Crystal record: As2Ir2O7 (Fd-3m)

As2Ir2O7 was modelled from Bi2Ir2O7 (Fd-3m) by replacing Bi by As.

The geometry is from r2SCAN (VASP, 520 eV cutoff) under symmetry constraints. Values from PBEsol (VASP), the machine-learned potential MACE-MPA-0 and MS1 (VASP) follow a separate relaxation.

Computing times, on virtual CPUs of a shared Intel Xeon server
Method | k-points | One run
r2SCAN (VASP) | 6×6×6 | 4.6 min on 2 CPUs
PBEsol (VASP) | 6×6×6 | 4.3 min on 1 CPU
r2SCAN (VASP, second run) | 6×6×6 | 2.1 min on 6 CPUs
MS1 (VASP) | 6×6×6 | 2.1 min on 4 CPUs
MACE-MPA-0 | n/a | 1.3 s on 1 CPU
One run is the wall time to compute the 22-atom cell from scratch, at fixed geometry with those k-points, plus any analysis of its bands, orbitals and charges, which differs between methods.

A machine-learned potential finds that this structure, once disturbed, distorts and gains at least 72 meV per atom. Optical values are for the mean permittivity over polarisations, from direct transitions, broadened by 0.1 eV or more, and lack excitons, local fields and phonons. They have a k-mesh of their own (8×8×8), which can leave them a few per cent off. Free electrons have Gaussian fillings of 0.2 eV here, and an assumed damping of 0.1 eV. In tests on known metals, the reflectance of orange or red light was typically 5 points off, but up to 30 in coloured ones such as copper and gold. In tests on known crystals, the index and extinction at 193 nm were typically 0.1 off, and at times 0.6. MS1 is a meta-GGA “made simple”, with one fitted parameter. The density of states is a broadened average over interpolated bands, and can be 20% or more from the value at the Fermi level itself.

{"space_group": "Fd-3m (No. 227, origin choice 1)", "abc_angstrom": [9.923, 9.923, 9.923], "angles": [90, 90, 90], "sites": [["O", "8a", 0, 0, 0], ["O", "48f", 0, 0, 0.2834], ["Ir", "16d", 0.125, 0.125, 0.625], ["As", "16c", 0.125, 0.125, 0.125]]}

At 0 K, MACE-MPA-0 finds it unstable, with imaginary vibration at the zone centre (down to 293i cm⁻¹).

Property | r2SCAN | PBEsol | MACE-MPA-0 | MS1
Formation energy (eV/atom) | −0.842 | −0.907 | −0.924 | −0.754
Volume per atom (Å³) | 11.10 | 10.98 | 11.31 | 11.12
Reflectance at 589 nm (%) | 18.0 | 19.5 | n/a | 18.5
Refractive index at 589 nm | 1.80 | 2.11 | n/a | 1.93
Extinction coefficient at 193 nm | 1.91 | 1.93 | n/a | 1.84
Bulk modulus (GPa) | n/a | n/a | 173 | n/a
Density of states within 0.4 eV of E_F (states/eV per atom) | 0.32 | 0.33 | n/a | 0.32

It has no band gap in r2SCAN, and the states at the Fermi level are mainly Ir d and O p. In GPAW, PBEsol gives an extinction coefficient at 193 nm of 1.77 (while in VASP it gives 1.93). LDA in the program GPAW disagrees on the formation energy, giving −1.182 eV/atom.